Relaxed structures: Pb2ZrTiO6

Hydrostatic pressure was applied to Pb2ZrTiO6. The atoms and the lattice relaxed at each pressure.

Pb2ZrTiO6 (P4/mmm), at 1.5 GPa, relaxed in PBEsol (VASP):
{"group": "P4/mmm", "cell": {"a": 4.043, "c": 8.002}, "sites": [["O", "2e", 0, 0.5, 0.5], ["O", "2f", 0, 0.5, 0], ["O", "2h", 0.5, 0.5, 0.2625], ["Pb", "2g", 0, 0, 0.2637], ["Ti", "1d", 0.5, 0.5, 0.5], ["Zr", "1c", 0.5, 0.5, 0]]}
